Crystal record: CdIn2SnSb4 (Cm)

This crystal was modelled from CdAl2SnSb4 (Cm; itself made from InAlSb2 by substitution) by replacing Al by In.

How was it computed?
VASP relaxed the cell in PBEsol, with PBE PAW potentials (Cd, In_d, Sn_d, Sb), a 450 eV cutoff, Gaussian smearing of 0.1 eV. A copy was also relaxed with the machine-learned potential PET-OMAD-S.

Computing times, on virtual CPUs of a shared server
Method | k-points | One run
PBEsol (VASP) | 9×9×5 | 3.8 min on 8 CPUs
PET-OMAD-S | n/a | under 1 s on 1 CPU
One run is the wall time to compute the 8-atom cell from scratch, at fixed geometry with those k-points, plus any analysis of its bands, orbitals and charges, which differs between methods.

The density of states is a broadened average over interpolated bands, and can be 20% or more from the value at the Fermi level itself. The orbitals' densities at the program's own Fermi level add up to more than the PBEsol density of states. Two such values in three are over 10% too low, and some by half.

Where are the atoms?
The crystal is monoclinic (Cm). Its primitive cell in extended XYZ format, in Å:
8
Lattice="7.6253 -2.3041 0.0156 7.6253 2.3041 0.0156 -1.3817 0 7.8533" pbc="T T T"
In 6.925 0 3.943
In -1.366 0 7.826
Cd 2.705 0 5.993
Sn 11.155 0 1.932
Sb 11.125 0 7.328
Sb -0.004 0 5.376
Sb 4.116 0 3.522
Sb 8.345 0 1.484

What does the calculation predict?
Method | Formation energy (eV/atom) | Volume per atom (Å³) | Bulk modulus (GPa) | Density of states at E_F (states/eV per atom)
PBEsol | −0.025 | 34.51 | n/a | 0.05
PET-OMAD-S | −0.028 | 34.41 | 43 | n/a

It has no band gap in PBEsol.

What is known of its stability?
At 0 K, PET-OMAD-S finds no imaginary vibration in a supercell of 64 atoms.